Relaxed structures: TiO2

Biaxial strain was applied to TiO2 in the (001) plane. Positive strain is tensile. The atoms and the rest of the lattice relaxed, so that the only stress is the imposed one.

TiO2 (P42/mnm), -3% biaxial strain in the (001) plane, relaxed in PBE (Quantum ESPRESSO):
{"group": "P4_2/mnm", "cell": {"a": 4.507, "c": 3.03}, "sites": [["O", "4f", 0.1958, 0.8042, 0.5], ["Ti", "2a", 0, 0, 0]]}

TiO2 (P42/mnm), +3% biaxial strain in the (001) plane, relaxed in PBE (Quantum ESPRESSO):
{"group": "P4_2/mnm", "cell": {"a": 4.785, "c": 2.917}, "sites": [["O", "4f", 0.1924, 0.8076, 0.5], ["Ti", "2a", 0, 0, 0]]}

TiO2 (P42/mnm), +3% biaxial strain in the (001) plane, other dimensions held, relaxed in PBE (Quantum ESPRESSO):
{"group": "P4_2/mnm", "cell": {"a": 4.785, "c": 2.965}, "sites": [["O", "4f", 0.1916, 0.8084, 0.5], ["Ti", "2a", 0, 0, 0]]}
